Relaxed structures: CsUO3Cl

In CsUO3Cl, a fraction x of the Cl atoms was replaced by Br. Every composition used one cell of 12 atoms with 2 of these sites, and the atoms and the lattice relaxed.

CsUO3Cl (P21/m), relaxed in r2SCAN (our DFT code):
{"group": "P2_1/m", "cell": {"a": 7.835, "b": 4.139, "c": 8.89, "beta": 105.54}, "sites": [["Cl", "2e", 0.2208, 0.75, 0.0919], ["Cs", "2e", 0.1476, 0.25, 0.7526], ["O", "2e", 0.1751, 0.25, 0.3892], ["O", "2e", 0.4254, 0.75, 0.745], ["O", "2e", 0.4473, 0.75, 0.4184], ["U", "2e", 0.3817, 0.25, 0.3309]]}

CsUO3Cl (P21/m), relaxed in PBEsol (VASP):
{"group": "P2_1/m", "cell": {"a": 7.77, "b": 4.092, "c": 8.793, "beta": 106.22}, "sites": [["Cl", "2e", 0.2154, 0.75, 0.0937], ["Cs", "2e", 0.15, 0.25, 0.7522], ["O", "2e", 0.1688, 0.25, 0.3892], ["O", "2e", 0.4269, 0.75, 0.7501], ["O", "2e", 0.4466, 0.75, 0.4185], ["U", "2e", 0.3783, 0.25, 0.329]]}

Cs2U2O6BrCl (Pm), relaxed in PBEsol (VASP):
{"group": "Pm", "cell": {"a": 7.764, "b": 4.114, "c": 8.985, "beta": 105.97}, "sites": [["Br", "1a", 0.7753, 0, 0.9148], ["Cl", "1b", 0.2189, 0.5, 0.0984], ["Cs", "1a", 0.151, 0, 0.7578], ["Cs", "1b", 0.858, 0.5, 0.263], ["O", "1a", 0.1724, 0, 0.3881], ["O", "1a", 0.5549, 0, 0.5758], ["O", "1a", 0.5773, 0, 0.252], ["O", "1b", 0.414, 0.5, 0.7315], ["O", "1b", 0.4497, 0.5, 0.4148], ["O", "1b", 0.8314, 0.5, 0.6127], ["U", "1a", 0.3814, 0, 0.3283], ["U", "1b", 0.6157, 0.5, 0.6626]]}

CsUO3Br (P21/m), relaxed in PBEsol (VASP):
{"group": "P2_1/m", "cell": {"a": 7.772, "b": 4.135, "c": 9.116, "beta": 105.37}, "sites": [["Br", "2e", 0.2269, 0.75, 0.0892], ["Cs", "2e", 0.1422, 0.25, 0.7413], ["O", "2e", 0.1732, 0.25, 0.3883], ["O", "2e", 0.4115, 0.75, 0.7326], ["O", "2e", 0.4484, 0.75, 0.4202], ["U", "2e", 0.3872, 0.25, 0.3362]]}
